Relaxed structures: FeCoNi2

Biaxial strain was applied to FeCoNi2 in the (100) plane. Positive strain is tensile. The atoms and the rest of the lattice relaxed, so that the only stress is the imposed one.

FeCoNi2 (Pmm2), -2.4% biaxial strain in the (100) plane, spin-polarized, relaxed in PBEsol (VASP):
{"group": "Pmm2", "cell": {"a": 3.423, "b": 3.572, "c": 10.155}, "sites": [["Co", "1b", 0, 0.5, 0.4999], ["Co", "1b", 0, 0.5, 0.8338], ["Co", "1c", 0.5, 0, 0.5003], ["Fe", "1a", 0, 0, 0.3364], ["Fe", "1a", 0, 0, 0.6654], ["Fe", "1a", 0, 0, 0.9981], ["Ni", "1b", 0, 0.5, 0.1664], ["Ni", "1c", 0.5, 0, 0.1661], ["Ni", "1c", 0.5, 0, 0.8336], ["Ni", "1d", 0.5, 0.5, 0.3327], ["Ni", "1d", 0.5, 0.5, 0.6681], ["Ni", "1d", 0.5, 0.5, 0.9992]]}

FeCoNi2 (Pmm2), -1.2% biaxial strain in the (100) plane, spin-polarized, relaxed in PBEsol (VASP):
{"group": "Pmm2", "cell": {"a": 3.465, "b": 3.525, "c": 10.28}, "sites": [["Co", "1b", 0, 0.5, 0.4998], ["Co", "1b", 0, 0.5, 0.8339], ["Co", "1c", 0.5, 0, 0.5002], ["Fe", "1a", 0, 0, 0.3363], ["Fe", "1a", 0, 0, 0.6655], ["Fe", "1a", 0, 0, 0.9981], ["Ni", "1b", 0, 0.5, 0.1664], ["Ni", "1c", 0.5, 0, 0.166], ["Ni", "1c", 0.5, 0, 0.8338], ["Ni", "1d", 0.5, 0.5, 0.3325], ["Ni", "1d", 0.5, 0.5, 0.6681], ["Ni", "1d", 0.5, 0.5, 0.9994]]}

FeCoNi2 (Pmm2), +1.2% biaxial strain in the (100) plane, spin-polarized, relaxed in PBEsol (VASP):
{"group": "Pmm2", "cell": {"a": 3.425, "b": 3.55, "c": 10.529}, "sites": [["Co", "1b", 0, 0.5, 0.4999], ["Co", "1c", 0.5, 0, 0.166], ["Co", "1c", 0.5, 0, 0.5003], ["Fe", "1a", 0, 0, 0.0019], ["Fe", "1a", 0, 0, 0.3343], ["Fe", "1a", 0, 0, 0.6639], ["Ni", "1b", 0, 0.5, 0.1661], ["Ni", "1b", 0, 0.5, 0.8341], ["Ni", "1c", 0.5, 0, 0.8334], ["Ni", "1d", 0.5, 0.5, 0.0003], ["Ni", "1d", 0.5, 0.5, 0.3321], ["Ni", "1d", 0.5, 0.5, 0.6678]]}

FeCoNi2 (Pmm2), +2.4% biaxial strain in the (100) plane, spin-polarized, relaxed in PBEsol (VASP):
{"group": "Pmm2", "cell": {"a": 3.374, "b": 3.592, "c": 10.654}, "sites": [["Co", "1b", 0, 0.5, 0.4999], ["Co", "1c", 0.5, 0, 0.166], ["Co", "1c", 0.5, 0, 0.5003], ["Fe", "1a", 0, 0, 0.0019], ["Fe", "1a", 0, 0, 0.3341], ["Fe", "1a", 0, 0, 0.6641], ["Ni", "1b", 0, 0.5, 0.166], ["Ni", "1b", 0, 0.5, 0.8341], ["Ni", "1c", 0.5, 0, 0.8334], ["Ni", "1d", 0.5, 0.5, 0.0001], ["Ni", "1d", 0.5, 0.5, 0.3322], ["Ni", "1d", 0.5, 0.5, 0.6679]]}

FeCoNi2 (Pmm2), +2.4% biaxial strain in the (100) plane, other dimensions held, spin-polarized, relaxed in PBEsol (VASP):
{"group": "Pmm2", "cell": {"a": 3.475, "b": 3.592, "c": 10.654}, "sites": [["Co", "1b", 0, 0.5, 0.4998], ["Co", "1c", 0.5, 0, 0.166], ["Co", "1c", 0.5, 0, 0.5003], ["Fe", "1a", 0, 0, 0.0021], ["Fe", "1a", 0, 0, 0.3343], ["Fe", "1a", 0, 0, 0.6637], ["Ni", "1b", 0, 0.5, 0.1661], ["Ni", "1b", 0, 0.5, 0.8342], ["Ni", "1c", 0.5, 0, 0.8335], ["Ni", "1d", 0.5, 0.5, 0.0003], ["Ni", "1d", 0.5, 0.5, 0.3319], ["Ni", "1d", 0.5, 0.5, 0.6679]]}
